Crystal record: Ni2CuIn5 (Imm2)

This crystal was derived from Ni2AgAl5 (Imm2; itself made from Al by substitution) by replacing Ag by Cu, then replacing Al by In.

Method
Structure relaxed by r2SCAN in our DFT code. Relaxed separately: the hybrid HSE06 (our DFT code) and PBEsol (our DFT code).

Computing times, on virtual CPUs of a shared AMD EPYC server
Method | k-points | One run
r2SCAN (our DFT code) | 9×9×9 | 2.5 min on 2 CPUs
r2SCAN (VASP) | 9×9×9 | not given
PBEsol (our DFT code) | 9×9×9 | 2.7 min on 1 CPU
rMS-RPBEl (VASP) | 9×9×9 | not given
r2SCAN+rVV10 (our DFT code) | 9×9×9 | 2.8 min on 1 CPU
HSE03 (our DFT code) | 7×7×7 | 2.1 min on 8 CPUs
HSE06 (our DFT code) | 7×7×7 | 2.1 min on 8 CPUs
One run is the wall time to compute the 8-atom cell from scratch, at fixed geometry with those k-points, plus any analysis of its bands, orbitals and charges, which differs between methods.

An atom moved by 1.3 Å as the cell relaxed, so its bonds may not be those that it was built with. The cell's proportions changed by 82% as it relaxed. A machine-learned potential finds that this structure, once disturbed, distorts and gains at least 6 meV per atom. The properties listed below are for a state with no moment on Ni. HSE06 tends to make a metal's bands too wide and its moments too large, so a GGA is often nearer to measurement. The density of states is a broadened average over interpolated bands, and can be 20% or more from the value at the Fermi level itself.

Structure
Orthorhombic, Imm2 (No. 44), with a = 3.074 Å, b = 4.214 Å, c = 24.315 Å
In 2a (0, 0, 0.9955), 2b (1/2, 0, 0.3956), 2a (0, 0, 0.2310), 2b (1/2, 0, 0.1167), 2a (0, 0, 0.8046)
Ni 2a (0, 0, 0.4851), 2b (0, 1/2, 0.4012)
Cu 2b (0, 1/2, 0.0702)

Properties
Property | Method and value
Formation energy (eV/atom) | r2SCAN gives 0.002, HSE06 gives −0.042, PBEsol gives 0.012
Volume per atom (Å³) | r2SCAN gives 19.69, HSE06 gives 19.98, PBEsol gives 19.29
Density of states at E_F (states/eV per atom) | r2SCAN gives 0.46, HSE06 gives 0.36, PBEsol gives 0.47
Highest phonon at Γ (cm⁻¹) | PBEsol gives 239

It has no band gap in r2SCAN, and the states at the Fermi level are mainly In p and Ni d. It has none in HSE03 or HSE06 either.

Stability
At 0 K, PBEsol finds almost no stiffness against one strain.